Relaxed structures: ScNb8

In ScNb8, a fraction x of the Nb atoms was replaced by Ta. Every composition used one cell of 9 atoms with 8 of these sites, and the atoms and the lattice relaxed.

ScNb8 (I4/mmm), relaxed in r2SCAN:
{"group": "I4/mmm", "cell": {"a": 10.043, "c": 3.319}, "sites": [["Nb", "8h", 0.1759, 0.1759, 0.5], ["Nb", "8i", 0, 0.3373, 0], ["Sc", "2a", 0, 0, 0]]}

ScNb8 (I4/mmm), relaxed in PBEsol:
{"group": "I4/mmm", "cell": {"a": 9.928, "c": 3.286}, "sites": [["Nb", "8h", 0.175, 0.175, 0.5], ["Nb", "8i", 0, 0.3363, 0], ["Sc", "2a", 0, 0, 0]]}

ScNb8 (I4/mmm), relaxed in HSE06:
{"group": "I4/mmm", "cell": {"a": 10.042, "c": 3.306}, "sites": [["Nb", "8h", 0.1776, 0.1776, 0.5], ["Nb", "8i", 0, 0.3392, 0], ["Sc", "2a", 0, 0, 0]]}

ScTa3Nb5 (Imm2), relaxed in PBEsol:
{"group": "Imm2", "cell": {"a": 3.291, "b": 9.917, "c": 9.936}, "sites": [["Nb", "2a", 0, 0, 0.6651], ["Nb", "4d", 0, 0.3272, 0.6726], ["Nb", "4d", 0, 0.3354, 0.0016], ["Sc", "2a", 0, 0, 0.9999], ["Ta", "2a", 0, 0, 0.3359], ["Ta", "4d", 0, 0.3237, 0.3254]]}

ScTa3Nb5 (Imm2), relaxed in HSE06:
{"group": "Imm2", "cell": {"a": 3.327, "b": 9.998, "c": 10.043}, "sites": [["Nb", "2a", 0, 0, 0.6642], ["Nb", "4d", 0, 0.3268, 0.673], ["Nb", "4d", 0, 0.3367, 0.0032], ["Sc", "2a", 0, 0, 0.9972], ["Ta", "2a", 0, 0, 0.3399], ["Ta", "4d", 0, 0.3187, 0.3231]]}

ScTa5Nb3 (Imm2), relaxed in PBEsol:
{"group": "Imm2", "cell": {"a": 3.291, "b": 9.939, "c": 9.935}, "sites": [["Nb", "2a", 0, 0, 0.3341], ["Nb", "4d", 0, 0.3281, 0.3265], ["Sc", "2a", 0, 0, 0.0005], ["Ta", "2a", 0, 0, 0.6638], ["Ta", "4d", 0, 0.3235, 0.676], ["Ta", "4d", 0, 0.3354, 0.9983]]}

ScTa5Nb3 (Imm2), relaxed in HSE06:
{"group": "Imm2", "cell": {"a": 3.329, "b": 10.049, "c": 10.028}, "sites": [["Nb", "2a", 0, 0, 0.3329], ["Nb", "4d", 0, 0.3292, 0.3255], ["Sc", "2a", 0, 0, 0.0037], ["Ta", "2a", 0, 0, 0.6611], ["Ta", "4d", 0, 0.3181, 0.6797], ["Ta", "4d", 0, 0.3375, 0.9959]]}

ScTa6Nb2 (Immm), relaxed in PBEsol:
{"group": "Immm", "cell": {"a": 3.297, "b": 9.909, "c": 9.944}, "sites": [["Nb", "4g", 0, 0.3346, 0], ["Sc", "2a", 0, 0, 0], ["Ta", "4i", 0, 0, 0.3346], ["Ta", "8l", 0, 0.3257, 0.3276]]}

ScTa6Nb2 (Immm), relaxed in HSE06:
{"group": "Immm", "cell": {"a": 3.352, "b": 9.946, "c": 10.047}, "sites": [["Nb", "4g", 0, 0.335, 0], ["Sc", "2a", 0, 0, 0], ["Ta", "4i", 0, 0, 0.3373], ["Ta", "8l", 0, 0.3227, 0.3277]]}

ScTa8 (I4/mmm), relaxed in PBEsol:
{"group": "I4/mmm", "cell": {"a": 9.936, "c": 3.298}, "sites": [["Sc", "2a", 0, 0, 0], ["Ta", "8h", 0.1737, 0.1737, 0.5], ["Ta", "8i", 0, 0.3345, 0]]}

ScTa8 (I4/mmm), relaxed in HSE06:
{"group": "I4/mmm", "cell": {"a": 10.024, "c": 3.346}, "sites": [["Sc", "2a", 0, 0, 0], ["Ta", "8h", 0.1752, 0.1752, 0.5], ["Ta", "8i", 0, 0.3351, 0]]}
